Pt3ISn2N (R3m)

Pt3ISn2N was modelled from Ni3ISn2N (R3m; itself made from Co3Sn2S2 by substitution) by replacing Ni by Pt.

How was it computed?
PBEsol: plane-wave DFT (VASP), gave the structure

Computing times, on virtual CPUs of a shared server
Method | k-points | One run
PBEsol (VASP) | 9×9×9 | 2.7 min on 4 CPUs
rSCAN (VASP) | 9×9×9 | 5.1 min on 16 CPUs
One run is the wall time to compute the 7-atom cell from scratch, at fixed geometry with those k-points, plus any analysis of its bands, orbitals and charges, which differs between methods.

A machine-learned potential finds that this structure, once disturbed, distorts and gains at least 27 meV per atom. The density of states is a broadened average over interpolated bands, and can be 20% or more from the value at the Fermi level itself. The orbitals' densities at the program's own Fermi level add up to more than the PBEsol density of states. Two such values in three are over 10% too low, and some by half. The formation energy's elemental references include the I2 molecule.

What does the calculation predict?
Property | PBEsol
Formation energy (eV/atom) | 0.016
Volume per atom (Å³) | 20.53
Density of states at E_F (states/eV per atom) | 0.24

It has no band gap in PBEsol. The machine-learned potential SevenNet-l3i5 has no result, as it relaxes the crystal to another structure.

Where are the atoms?
Trigonal, R3m (No. 160, hexagonal axes), with a = 6.302 Å, c = 12.537 Å
N 3a (0, 0, 0.7197)
Pt 9b (0.3724, 0.1862, 0.1503)
Sn 3a (0, 0, 0.5406), 3a (0, 0, 0.0090)
I 3a (0, 0, 0.2799)